Computed properties of NbPtAl2 (I-4m2)

This crystal was modelled from NbNiAl2 (I-4m2; itself made from NbAl3 by substitution) by replacing Ni by Pt.

How was it computed?
VASP relaxed the cell in PBEsol, with PBE PAW potentials (Al, Nb_sv, Pt), a 450 eV cutoff, Gaussian smearing of 0.1 eV. A copy was also relaxed with the machine-learned potential MACE-MPA-0 and revPBE (our DFT code).

Computing times, on virtual CPUs of a shared Intel Xeon (Granite Rapids) server
Method | k-points | One run
PBEsol (VASP) | 10×10×10 | not given
revPBE (our DFT code) | 10×10×10 | 87 s on 1 CPU
r2SCAN (our DFT code) | 10×10×10 | 27 s on 1 CPU
MACE-MPA-0 | n/a | under 1 s on 1 CPU
One run is the wall time to compute the 4-atom cell from scratch, at fixed geometry with those k-points, plus any analysis of its bands, orbitals and charges, which differs between methods.

The density of states is a broadened average over interpolated bands, and can be 20% or more from the value at the Fermi level itself. The Fermi velocity is from interpolated bands, which at times puts it 10 to 20% too low.

Where are the atoms?
The crystal is tetragonal (I-4m2). Its primitive cell in extended XYZ format, in Å:
4
Lattice="0 -3.8081 0 -3.8081 0 0 1.904 -1.904 -4.2593" pbc="T T T"
Al -1.904 -1.904 0
Al 0 -1.904 -2.13
Pt -1.904 -3.808 -2.13
Nb 0 0 0

What is known of its stability?
At 0 K, MACE-MPA-0 finds no imaginary vibration in a supercell of 32 atoms.

What does the calculation predict?
Formation energy (eV/atom): PBEsol gives −0.540, MACE-MPA-0 gives −0.586, revPBE gives −0.534
Volume per atom (Å³): PBEsol gives 15.44, MACE-MPA-0 gives 15.63, revPBE gives 16.12
Bulk modulus (GPa): MACE-MPA-0 gives 188
Density of states at E_F (states/eV per atom): PBEsol gives 0.78, revPBE gives 0.79
Mean Fermi velocity (10⁵ m/s): PBEsol gives 3.3, revPBE gives 3.3

It has no band gap in PBEsol.